Relaxed structures from a DFT study of interstitial Mo in HfSiO4 (I41/amd)

They can include metastable forms and reference structures, such as a clean host or a free molecule. Learned potentials proposed many of the starting structures, and made any amorphous part.

A periodic cell (Hf42MoO168Si42, charge +6), relaxed in r2SCAN:
253
Lattice="-13.1625 0 5.9708 -6.5812 -13.1625 0 3.2906 3.2906 14.927" pbc="T T T"
O -4.542 -8.161 0.383
Si -3.294 -4.983 0.709
O -6.408 -10.239 1.067
O -6.746 -12.841 1.309
O -9.532 -12.741 1.761
O -3.282 -6.16 1.835
O -3.309 -3.78 1.812
Si -5.322 -10.212 2.228
Si -6.571 -4.909 2.23
Hf -3.437 -1.843 2.159
O -7.806 -8.214 2.602
O -1.204 -1.736 2.635
O -5.379 -8.61 2.748
O -5.365 -1.592 2.66
Mo -1.246 0.307 2.662
O -11.995 -11.564 3.317
O -7.946 -11.248 3.299
O -7.786 -4.909 3.307
O -5.343 -4.905 3.299
O -5.344 -11.291 3.401
Hf -9.867 -4.896 3.717
Si -6.609 -1.621 3.725
Si -6.702 -8.221 3.767
Hf -3.296 -4.942 3.772
Hf -10.112 -11.293 3.899
O -3.033 -0.341 4.032
O -9.86 -6.959 4.124
O -3.309 -7.042 4.115
O -9.858 -2.845 4.132
O -3.277 -2.801 4.104
O -9.9 -9.348 4.177
O -0.169 -0.234 4.247
O -6.529 -6.979 4.747
O -13.149 -9.476 4.81
O -13.179 -7.054 4.819
O -6.563 -2.835 4.797
O -6.607 -0.405 4.801
O -6.715 -9.416 4.862
Hf -13.154 -5.01 5.187
Hf -6.588 -4.897 5.205
Si -9.83 -1.63 5.201
Si -3.198 -1.577 5.184
Hf -13.252 -11.524 5.265
Hf -6.533 -11.387 5.34
Si -9.866 -8.117 5.253
O -17.751 -11.689 5.623
O -8.67 -11.475 5.632
O -11.095 -4.937 5.634
O -8.654 -4.927 5.623
O -4.498 -4.917 5.607
O -2.077 -4.923 5.614
O -15.292 -11.473 5.692
O -11.118 -11.48 5.687
O -4.449 -1.525 6.214
O -15.266 -8.285 6.329
O -4.527 -8.28 6.254
O -11.084 -8.187 6.311
O -8.64 -8.157 6.305
O -11.061 -1.626 6.272
O -8.633 -1.626 6.303
O -1.987 -1.592 6.259
Hf -13.084 -1.842 6.57
Si -16.537 -11.646 6.675
Hf -13.128 -8.253 6.704
Si -9.87 -4.941 6.705
Si -3.292 -4.921 6.704
Hf -6.545 -1.637 6.694
Si -9.857 -11.496 6.755
Hf -6.577 -8.172 6.76
O 0.004 0.409 7.039
O -13.183 -10.307 7.136
O -6.551 -10.321 7.146
O -13.179 -6.202 7.134
O -6.58 -6.128 7.094
O -13.178 -3.786 7.1
O -6.573 -3.699 7.103
O -6.603 0.434 7.124
O -16.878 -10.309 7.692
O -9.858 -10.277 7.808
O -9.879 -6.147 7.797
O -3.304 -6.146 7.764
O -9.864 -3.72 7.779
O -3.287 -3.686 7.758
O -3.274 0.437 7.795
O -9.893 0.433 7.856
Si -13.157 -11.523 8.216
Hf -9.859 -8.21 8.232
Hf -3.287 -8.224 8.185
Hf -16.306 -8.122 8.207
Si -13.169 -4.992 8.208
Si -6.588 -4.915 8.186
Hf -9.802 -1.701 8.199
Hf -3.29 -1.627 8.213
Si 0.011 1.586 8.205
O -11.918 -1.787 8.549
O -11.93 -8.254 8.617
O -14.347 -8.25 8.618
O -7.784 -8.226 8.61
O -5.365 -8.217 8.599
O -1.206 -1.663 8.646
O -7.78 -1.642 8.615
O -5.352 -1.633 8.58
O -14.405 -11.494 9.264
O -11.946 -11.527 9.29
O -14.39 -4.92 9.282
O -11.962 -4.929 9.291
O -7.805 -4.93 9.266
O -5.373 -4.928 9.257
O -1.209 1.599 9.268
O 1.223 1.583 9.275
Hf -9.859 -11.509 9.711
Si -13.123 -8.258 9.708
Si -6.572 -8.232 9.694
Hf -9.869 -4.957 9.697
Hf -3.31 -4.923 9.668
Si -13.053 -1.811 9.658
Si 0.003 -1.665 9.746
Si -6.556 -1.643 9.687
Hf -16.36 -11.622 9.835
O -16.393 -9.478 10.059
O -9.856 -9.443 10.122
O -9.873 -7.017 10.117
O -3.309 -6.999 10.081
O -9.882 -2.884 10.11
O -3.301 -2.847 10.092
O -9.916 -0.475 10.131
O -3.285 -0.421 10.1
O -13.157 -9.469 10.781
O -6.576 -9.454 10.768
O -13.164 -7.027 10.764
O -6.584 -7.019 10.773
O -6.569 -2.856 10.763
O -6.582 -0.423 10.761
O 0.006 -0.443 10.803
O -13.127 -2.811 10.863
Si -3.318 -8.216 11.145
Si -16.451 -8.273 11.172
Si -9.874 -8.231 11.203
Hf -13.153 -4.998 11.206
Hf -6.604 -4.931 11.159
Si -9.892 -1.695 11.216
Si -3.293 -1.637 11.181
Hf -6.531 1.63 11.213
Hf 0.007 1.631 11.185
O -17.652 -11.554 11.643
O -15.227 -11.571 11.628
O -11.104 -4.949 11.605
O -8.672 -4.942 11.594
O -4.539 -4.92 11.562
O -2.093 -4.904 11.581
O -4.487 1.654 11.604
O -2.055 1.663 11.603
O 2.073 1.657 11.603
O -15.244 -8.245 12.252
O -11.094 -8.232 12.278
O -8.66 -8.228 12.289
O -4.517 -8.22 12.254
O -8.678 -1.668 12.283
O -11.146 -1.621 12.253
O -4.509 -1.622 12.261
O -2.081 -1.638 12.27
Hf -6.607 -8.226 12.639
Si -3.324 -4.896 12.62
Hf -13.167 -8.258 12.685
Si -9.883 -4.944 12.683
Hf -6.582 -1.654 12.668
Hf -0.002 -1.663 12.685
Si -9.848 1.617 12.734
Si -3.27 1.669 12.679
Hf -13.145 -1.757 12.844
O -13.168 -10.32 13.093
O -6.545 -10.285 13.116
O -13.177 -6.185 13.084
O -6.626 -6.171 13.093
O -13.173 -3.772 13.122
O -6.608 -3.724 13.076
O -6.574 0.416 13.09
O 0.002 0.424 13.101
O -3.321 -6.109 13.707
O -3.347 -3.691 13.727
O -16.445 -10.311 13.769
O -9.867 -10.291 13.773
O -9.874 -6.156 13.771
O -9.902 -3.723 13.758
O -9.863 0.402 13.792
O -3.281 0.453 13.759
Hf -3.301 -8.162 14.058
Si -6.646 -4.938 14.145
Hf -3.298 -1.592 14.144
Hf -9.897 -8.219 14.18
Si -13.18 -4.998 14.194
Hf -9.844 -1.662 14.208
Si -6.596 1.629 14.173
Si 0.021 1.643 14.163
O -7.786 -8.284 14.631
O -14.388 -8.233 14.575
O -11.957 -8.232 14.591
O -5.305 -8.117 14.617
O -11.947 -1.673 14.626
O -1.225 -1.669 14.585
O -7.788 -1.646 14.582
O -5.35 -1.643 14.586
O -5.422 -4.955 15.231
O -5.377 1.642 15.249
O -14.399 -4.965 15.257
O -11.967 -4.973 15.269
O -7.828 -4.932 15.262
O -7.804 1.633 15.257
O 1.224 1.586 15.274
O -1.206 1.655 15.26
Hf -3.402 -4.826 15.514
Si -6.553 -8.111 15.627
Hf -3.345 1.661 15.643
Si -13.181 -8.229 15.66
Hf -9.911 -4.941 15.667
Si -6.571 -1.625 15.656
Hf -9.867 1.637 15.679
O -16.472 -9.441 16.061
O -9.906 -9.447 16.094
O -9.887 -7.015 16.094
O -9.871 -2.876 16.084
O -3.261 -2.87 16.109
O -9.862 -0.438 16.101
O -3.27 -0.413 16.068
O -13.18 -9.442 16.744
O -6.571 -2.847 16.732
O -6.583 -0.419 16.745
O -13.185 -7.022 16.756
O -6.665 -7.022 16.808
O -13.168 -2.884 16.778
Hf -6.639 -4.858 17.142
Hf -6.589 1.649 17.149
Si -9.94 -8.23 17.161
Hf -13.187 -4.95 17.172
Si -9.869 -1.662 17.167
O -11.115 -4.971 17.589
O -8.67 -4.943 17.585
O -4.509 1.647 17.557
O -8.651 1.685 17.581
O -15.273 -8.208 18.218
O -8.652 -1.678 18.247
O -11.126 -8.213 18.27
O -11.083 -1.675 18.253
Hf -13.196 -8.233 18.606
Si -9.874 1.672 18.638
Si -9.895 -4.969 18.653
O -13.25 -6.185 19.112
O -13.172 -3.741 19.09
O -6.54 2.881 19.06
O -9.845 0.41 19.693
O -9.897 2.857 19.773
Si -13.21 -4.95 20.17
O -11.938 -1.674 20.562

A periodic cell (Hf42MoO168Si42, charge -3, atomic moments summing to 0.9 μB), relaxed in r2SCAN:
253
Lattice="-13.1625 0 5.9708 -6.5812 -13.1625 0 3.2906 3.2906 14.927" pbc="T T T"
O -4.501 -8.212 0.304
Si -3.294 -4.944 0.749
O -6.995 -12.853 0.974
O -6.655 -10.269 1.205
O -9.852 -12.742 1.81
O -3.29 -6.155 1.831
O -3.3 -3.728 1.83
Si -6.581 -4.941 2.236
Hf -3.282 -1.646 2.234
Si -6.29 -11.438 2.374
O -7.803 -8.178 2.663
O -5.37 -8.204 2.683
O -1.224 -1.694 2.655
O -5.362 -1.641 2.657
O -11.909 -11.527 3.309
O -7.798 -4.93 3.317
O -5.365 -4.922 3.315
O -7.706 -11.524 3.352
Hf -9.792 -11.522 3.721
O -5.407 -10.802 3.659
Hf -3.295 -4.95 3.725
Hf -9.867 -4.926 3.735
Si -6.58 -1.64 3.731
Si -6.6 -8.196 3.755
O -9.843 -2.856 4.123
O -3.298 -2.873 4.148
O -3.278 -0.438 4.138
O -9.852 -9.44 4.153
O -9.879 -7.006 4.159
O -3.292 -6.999 4.165
O -13.184 -9.45 4.798
O -13.158 -7.022 4.803
O -6.559 -6.95 4.809
O -6.576 -2.858 4.806
O -6.595 -0.431 4.816
O 0.027 -0.427 4.825
O -6.801 -9.308 4.932
Hf -13.247 -11.524 5.234
Hf -6.585 -11.435 5.242
Si -9.883 -8.226 5.234
Hf -13.169 -4.966 5.227
Hf -6.576 -4.918 5.226
Si -3.294 -1.651 5.219
Si -9.878 -1.639 5.227
O -15.331 -11.536 5.606
O -11.13 -11.527 5.644
O -8.688 -11.515 5.645
O -11.086 -4.939 5.644
O -8.654 -4.949 5.64
O -4.507 -4.931 5.641
O -2.072 -4.94 5.642
O -11.113 -8.254 6.297
O -4.513 -8.257 6.287
O -15.229 -8.188 6.295
O -11.125 -1.829 6.25
O -8.648 -1.691 6.296
O -4.512 -1.648 6.297
O -2.083 -1.65 6.305
O -8.7 -8.177 6.351
Si -16.742 -11.454 6.589
Hf -13.272 -1.722 6.615
Si -9.915 -11.525 6.711
Hf -13.178 -8.251 6.717
Hf -6.608 -8.201 6.73
Si -9.868 -4.964 6.723
Si -3.29 -4.944 6.718
Hf -6.591 -1.637 6.721
O -13.205 -10.311 7.126
O -13.148 -6.193 7.14
O -6.585 -6.138 7.138
O -13.215 -3.793 7.097
O -6.565 -3.717 7.133
O -6.601 0.417 7.148
O -6.604 -10.288 7.159
O -0.038 0.414 7.16
Mo -11.526 0.089 7.47
O -16.385 -10.273 7.752
O -9.887 -10.311 7.8
O -9.896 -6.186 7.798
O -3.297 -6.162 7.794
O -9.816 -3.789 7.834
O -3.285 -3.729 7.798
O -3.299 0.421 7.797
O -9.466 0.323 7.967
Si -13.205 -11.519 8.22
Hf -16.452 -8.273 8.214
Hf -3.296 -8.252 8.199
Hf -9.884 -8.245 8.214
Si -13.168 -4.967 8.209
Si -6.575 -4.927 8.218
Hf -3.273 -1.652 8.201
Si -0.021 1.639 8.214
Hf -9.766 -1.718 8.305
O -14.367 -8.209 8.618
O -11.944 -8.249 8.634
O -7.807 -8.219 8.638
O -5.37 -8.22 8.62
O -7.708 -1.723 8.641
O -5.309 -1.65 8.641
O -1.213 -1.653 8.619
O -11.906 -1.834 8.684
O -11.95 -11.522 9.268
O -14.379 -4.952 9.295
O -11.949 -4.94 9.289
O -7.784 -4.949 9.304
O -5.354 -4.932 9.289
O -1.234 1.645 9.3
O 1.203 1.633 9.28
O -14.359 -11.458 9.352
Hf -16.554 -11.553 9.576
Si -13.165 -8.224 9.706
Si -6.58 -8.228 9.706
Hf -9.867 -4.964 9.705
Hf -3.283 -4.961 9.712
Si -6.516 -1.665 9.724
Si -13.159 -1.638 9.696
Si 0.002 -1.642 9.695
Hf -3.316 1.634 9.699
O -9.867 -9.457 10.124
O -16.358 -9.434 10.103
O -9.869 -7.027 10.123
O -3.293 -7.035 10.102
O -3.268 -2.878 10.123
O -3.279 -0.44 10.118
O -9.805 -2.922 10.187
O -9.909 -0.475 10.188
O -6.59 -9.453 10.768
O -13.15 -9.426 10.801
O -13.161 -7.004 10.783
O -6.576 -7.009 10.78
O -13.196 -2.855 10.803
O -6.539 -2.876 10.806
O -6.559 -0.443 10.791
O -0.005 -0.426 10.77
Hf -13.203 -11.513 11.182
Si -3.3 -8.265 11.184
Si -16.442 -8.241 11.188
Si -9.86 -8.242 11.204
Hf -13.167 -4.922 11.195
Hf -6.574 -4.947 11.206
Si -9.868 -1.685 11.242
Si -3.283 -1.658 11.195
Hf -0.017 1.649 11.183
O -15.218 -11.552 11.646
O -11.089 -4.951 11.614
O -8.649 -4.972 11.618
O -2.066 -4.975 11.622
O -4.5 -4.939 11.594
O -4.522 1.634 11.597
O -2.093 1.638 11.609
O 2.058 1.625 11.572
O -17.696 -11.621 11.68
O -4.529 -8.256 12.229
O -15.238 -8.221 12.289
O -11.081 -8.23 12.274
O -8.647 -8.237 12.284
O -11.082 -1.708 12.317
O -8.643 -1.666 12.311
O -4.5 -1.653 12.274
O -2.07 -1.644 12.275
Hf -13.159 -8.229 12.686
Hf -6.542 -8.222 12.701
Si -9.869 -4.955 12.689
Si -3.297 -4.956 12.697
Hf -13.162 -1.631 12.671
Hf -6.571 -1.645 12.7
Hf -0.004 -1.641 12.682
Si -9.868 1.6 12.683
Si -3.314 1.633 12.683
O -13.155 -10.3 13.104
O -6.606 -10.309 13.092
O -13.164 -6.151 13.099
O -6.588 -6.137 13.092
O -13.166 -3.719 13.101
O -6.578 -3.718 13.11
O -6.574 0.417 13.111
O -0.047 0.425 13.075
O -3.286 -3.711 13.746
O -16.457 -10.328 13.755
O -9.896 -10.309 13.759
O -9.876 -6.169 13.769
O -3.384 -6.144 13.783
O -9.856 -3.742 13.771
O -9.85 0.401 13.795
O -3.312 0.418 13.762
Hf -9.855 -8.239 14.186
Si -13.163 -4.935 14.176
Si -6.576 -4.935 14.187
Hf -9.864 -1.664 14.199
Hf -3.285 -1.662 14.186
Si -6.584 1.642 14.176
Si -0.07 1.632 14.16
Hf -3.194 -8.267 14.306
O -5.389 -8.165 14.53
O -14.378 -8.234 14.586
O -11.94 -8.22 14.578
O -7.798 -8.229 14.617
O -11.938 -1.651 14.603
O -7.788 -1.655 14.608
O -5.361 -1.652 14.597
O -1.222 -1.628 14.599
O -11.939 -4.929 15.245
O -7.801 1.645 15.248
O -1.275 1.646 15.243
O 1.123 1.564 15.24
O -14.381 -4.937 15.253
O -7.795 -4.949 15.261
O -5.374 -4.909 15.274
O -5.369 1.636 15.256
Hf -9.878 1.627 15.647
Si -13.155 -8.232 15.659
Si -6.542 -8.224 15.665
Hf -3.288 -4.98 15.673
Hf -9.858 -4.949 15.67
Si -6.572 -1.649 15.682
Hf -3.313 1.642 15.678
O -16.481 -9.465 16.044
O -9.871 -9.446 16.081
O -9.862 -7.014 16.087
O -9.846 -2.873 16.079
O -3.288 -2.859 16.08
O -9.88 -0.451 16.092
O -3.297 -0.428 16.089
O -13.135 -9.456 16.715
O -13.151 -6.998 16.716
O -13.168 -2.854 16.745
O -6.541 -7.013 16.758
O -6.579 -2.861 16.764
O -6.574 -0.429 16.751
Si -9.835 -8.232 17.172
Hf -13.138 -4.917 17.154
Hf -6.562 -4.943 17.174
Si -9.868 -1.666 17.169
Hf -6.586 1.659 17.172
O -11.045 -4.884 17.53
O -8.663 1.583 17.53
O -8.632 -4.954 17.586
O -4.503 1.65 17.576
O -15.215 -8.317 18.159
O -11.062 -8.226 18.236
O -11.095 -1.685 18.231
O -8.652 -1.662 18.246
Hf -13.166 -8.15 18.636
Si -9.862 -4.944 18.648
Si -9.877 1.604 18.606
O -12.944 -6.027 18.951
O -13.191 -3.672 19.075
O -6.618 2.863 19.055
O -9.936 0.367 19.664
O -9.83 2.816 19.656
Si -13.143 -4.916 20.13
O -14.338 -7.532 20.224
O -11.957 -1.658 20.555

A periodic cell (Hf42MoO168Si42, charge -1, atomic moments summing to 0.9 μB), relaxed in r2SCAN:
253
Lattice="-13.1625 0 5.9708 -6.5812 -13.1625 0 3.2906 3.2906 14.927" pbc="T T T"
O -4.519 -8.231 0.357
Si -3.308 -4.93 0.744
O -7.108 -12.816 0.961
O -6.691 -10.268 1.172
O -9.89 -12.731 1.802
O -3.303 -6.141 1.83
O -3.321 -3.718 1.827
Si -6.595 -4.934 2.236
Hf -3.31 -1.637 2.224
Si -6.367 -11.458 2.314
O -7.818 -8.185 2.661
O -5.38 -8.221 2.696
O -1.259 -1.688 2.653
O -5.375 -1.638 2.65
O -11.927 -11.515 3.311
O -7.718 -11.516 3.337
O -7.813 -4.932 3.314
O -5.379 -4.919 3.318
O -5.374 -10.98 3.614
Hf -9.791 -11.516 3.712
Hf -9.883 -4.949 3.718
Hf -3.311 -4.916 3.735
Si -6.589 -1.637 3.728
Si -6.616 -8.192 3.757
O -9.869 -9.443 4.147
O -9.893 -7.014 4.147
O -9.824 -2.884 4.088
O -3.315 -2.855 4.145
O -3.289 -0.42 4.134
O -3.308 -6.981 4.165
O -13.166 -9.447 4.805
O -13.177 -7.021 4.807
O -6.587 -6.954 4.814
O -6.586 -2.852 4.808
O -6.59 -0.423 4.81
O 0.012 -0.395 4.802
O -6.739 -9.336 4.908
Hf -13.131 -11.512 5.205
Hf -6.58 -11.441 5.247
Si -9.89 -8.229 5.23
Hf -13.181 -4.964 5.224
Hf -6.593 -4.916 5.23
Si -9.861 -1.706 5.206
Si -3.297 -1.633 5.215
O -11.086 -11.515 5.635
O -8.662 -11.504 5.637
O -15.202 -11.43 5.592
O -11.101 -4.945 5.634
O -8.67 -4.938 5.638
O -4.52 -4.922 5.645
O -2.087 -4.92 5.644
O -17.634 -11.517 5.699
O -11.1 -1.89 6.229
O -15.25 -8.215 6.3
O -11.115 -8.242 6.3
O -8.696 -8.187 6.334
O -4.527 -8.219 6.314
O -8.649 -1.687 6.293
O -4.51 -1.631 6.299
O -2.078 -1.638 6.291
Hf -13.297 -1.73 6.622
Si -9.874 -11.514 6.714
Si -16.335 -11.423 6.742
Hf -13.183 -8.239 6.719
Hf -6.613 -8.198 6.73
Si -9.887 -4.954 6.716
Si -3.303 -4.928 6.724
Hf -6.579 -1.633 6.719
O -13.17 -10.298 7.136
O -13.173 -6.186 7.136
O -6.596 -6.133 7.14
O -13.211 -3.781 7.108
O -6.583 -3.705 7.136
O -6.58 0.437 7.134
O -0.017 0.428 7.147
O -6.591 -10.281 7.159
Mo -11.609 0.155 7.292
O -9.875 -10.3 7.798
O -16.358 -10.24 7.836
O -9.9 -6.168 7.799
O -3.308 -6.144 7.807
O -9.857 -3.763 7.822
O -3.299 -3.711 7.801
O -9.518 0.449 7.77
O -3.288 0.432 7.795
Si -13.167 -11.511 8.219
Si -6.589 -11.516 8.214
Hf -16.467 -8.195 8.241
Hf -9.89 -8.23 8.214
Hf -3.302 -8.223 8.234
Si -13.185 -4.965 8.209
Si -6.591 -4.919 8.218
Hf -9.823 -1.704 8.218
Hf -3.286 -1.641 8.205
O -14.387 -8.198 8.626
O -11.957 -8.231 8.632
O -7.812 -8.214 8.633
O -5.374 -8.215 8.635
O -7.762 -1.659 8.625
O -1.222 -1.65 8.617
O -11.967 -1.628 8.591
O -5.344 -1.637 8.627
O -14.357 -11.478 9.328
O -11.938 -11.514 9.285
O -14.397 -4.943 9.294
O -11.965 -4.937 9.285
O -7.806 -4.931 9.298
O -5.374 -4.926 9.295
O -1.223 1.649 9.297
O 1.211 1.645 9.286
Hf -16.484 -11.466 9.743
Si -13.176 -8.213 9.709
Si -6.592 -8.223 9.707
Hf -9.886 -4.941 9.703
Hf -3.303 -4.939 9.713
Si -0.007 -1.651 9.696
Si -13.194 -1.603 9.682
Si -6.557 -1.642 9.707
Hf -3.296 1.646 9.703
O -9.886 -9.444 10.119
O -9.889 -7.009 10.12
O -3.292 -7.016 10.133
O -9.879 -2.857 10.125
O -3.294 -2.863 10.117
O -9.913 -0.411 10.096
O -3.29 -0.429 10.116
O -16.389 -9.405 10.151
O -13.175 -9.425 10.793
O -6.597 -9.443 10.778
O -13.177 -6.994 10.787
O -6.595 -7.006 10.785
O -6.574 -2.857 10.787
O -13.159 -2.833 10.762
O -6.574 -0.424 10.781
O -0.009 -0.435 10.772
Hf -13.17 -11.505 11.186
Si -16.462 -8.195 11.221
Si -9.891 -8.227 11.196
Si -3.283 -8.234 11.223
Hf -13.179 -4.913 11.192
Hf -6.595 -4.931 11.199
Si -9.888 -1.622 11.187
Si -3.298 -1.647 11.194
Hf -0.015 1.644 11.183
O -15.238 -11.512 11.619
O -11.106 -4.93 11.603
O -8.675 -4.934 11.604
O -4.521 -4.936 11.613
O -2.092 -4.941 11.612
O -4.522 1.645 11.601
O -2.093 1.647 11.606
O 2.059 1.629 11.581
O -17.663 -11.562 11.684
O -15.251 -8.188 12.305
O -11.108 -8.222 12.274
O -8.676 -8.225 12.274
O -4.521 -8.238 12.275
O -2.085 -1.651 12.275
O -11.093 -1.632 12.279
O -8.664 -1.623 12.259
O -4.517 -1.645 12.27
Hf -13.177 -8.213 12.694
Hf -6.601 -8.214 12.68
Si -9.89 -4.935 12.684
Si -3.307 -4.946 12.698
Hf -0.016 -1.655 12.68
Hf -13.165 -1.621 12.671
Hf -6.591 -1.64 12.681
Si -9.854 1.639 12.72
Si -3.311 1.642 12.684
O -13.173 -10.292 13.101
O -6.614 -10.303 13.091
O -13.175 -6.14 13.102
O -6.622 -6.132 13.084
O -13.174 -3.706 13.095
O -6.602 -3.711 13.098
O -6.592 0.432 13.099
O -0.057 0.422 13.071
O -16.443 -10.297 13.786
O -9.906 -10.301 13.758
O -9.897 -6.151 13.763
O -3.316 -6.154 13.779
O -9.884 -3.718 13.76
O -3.301 -3.719 13.766
O -9.838 0.425 13.799
O -3.318 0.424 13.759
Hf -3.386 -8.256 14.25
Hf -9.89 -8.228 14.178
Si -13.177 -4.922 14.178
Si -6.604 -4.928 14.177
Hf -3.304 -1.654 14.182
Hf -9.882 -1.649 14.18
Si -0.081 1.632 14.154
Si -6.595 1.65 14.174
O -5.458 -8.134 14.518
O -14.388 -8.223 14.608
O -11.96 -8.223 14.597
O -7.843 -8.224 14.603
O -11.951 -1.652 14.591
O -7.811 -1.659 14.584
O -5.378 -1.654 14.585
O -1.234 -1.642 14.593
O -1.286 1.648 15.239
O 1.107 1.564 15.24
O -14.392 -4.931 15.261
O -11.961 -4.929 15.259
O -7.82 -4.939 15.257
O -5.392 -4.919 15.258
O -5.381 1.646 15.256
O -7.804 1.653 15.257
Si -13.171 -8.228 15.682
Si -6.607 -8.215 15.663
Hf -3.315 -4.964 15.68
Hf -9.889 -4.943 15.669
Si -6.595 -1.656 15.662
Hf -9.879 1.639 15.674
Hf -3.319 1.647 15.672
O -16.449 -9.447 16.104
O -9.882 -9.443 16.08
O -9.879 -7.01 16.086
O -9.879 -2.874 16.079
O -3.298 -2.859 16.086
O -9.889 -0.445 16.088
O -3.311 -0.426 16.084
O -13.179 -2.868 16.749
O -6.599 -2.866 16.749
O -6.595 -0.436 16.729
O -13.163 -9.447 16.76
O -13.165 -7.011 16.759
O -6.578 -7.008 16.754
Si -9.858 -8.229 17.164
Hf -13.183 -4.94 17.171
Hf -6.588 -4.941 17.166
Si -9.887 -1.662 17.163
Hf -6.587 1.632 17.153
O -11.106 -4.943 17.58
O -8.668 -4.939 17.576
O -8.657 1.586 17.553
O -4.515 1.655 17.575
O -11.082 -8.237 18.232
O -11.109 -1.682 18.235
O -8.669 -1.661 18.241
O -15.225 -8.234 18.265
Si -9.881 1.606 18.618
Hf -13.163 -8.239 18.656
Si -9.885 -4.944 18.653
O -13.195 -6.158 19.081
O -13.192 -3.727 19.072
O -6.595 2.842 19.094
O -9.949 0.376 19.678
O -9.841 2.827 19.663
Si -13.187 -4.939 20.161
O -11.97 -1.658 20.555
